Relaxed structures: MnB

A uniaxial stress strained MnB along [100]. Positive strain is tensile. The atoms and the rest of the lattice relaxed, so that the only stress is the imposed one.

MnB (Pnma), -1% uniaxial strain along [100], spin-polarized, relaxed in PBE (VASP):
{"group": "Pnma", "cell": {"a": 5.387, "b": 2.989, "c": 4.122}, "sites": [["B", "4c", 0.0337, 0.25, 0.3852], ["Mn", "4c", 0.1748, 0.25, 0.8765]]}

MnB (Pnma), +1% uniaxial strain along [100], spin-polarized, relaxed in PBE (VASP):
{"group": "Pnma", "cell": {"a": 5.496, "b": 2.972, "c": 4.102}, "sites": [["B", "4c", 0.0335, 0.25, 0.3846], ["Mn", "4c", 0.176, 0.25, 0.8776]]}

MnB (Pnma), +2% uniaxial strain along [100], spin-polarized, relaxed in PBE (VASP):
{"group": "Pnma", "cell": {"a": 5.55, "b": 2.964, "c": 4.093}, "sites": [["B", "4c", 0.0334, 0.25, 0.3843], ["Mn", "4c", 0.1765, 0.25, 0.878]]}

MnB (Pnma), +2% uniaxial strain along [100], other dimensions held, spin-polarized, relaxed in PBE (VASP):
{"group": "Pnma", "cell": {"a": 5.55, "b": 2.981, "c": 4.112}, "sites": [["B", "4c", 0.0333, 0.25, 0.3848], ["Mn", "4c", 0.1762, 0.25, 0.8777]]}
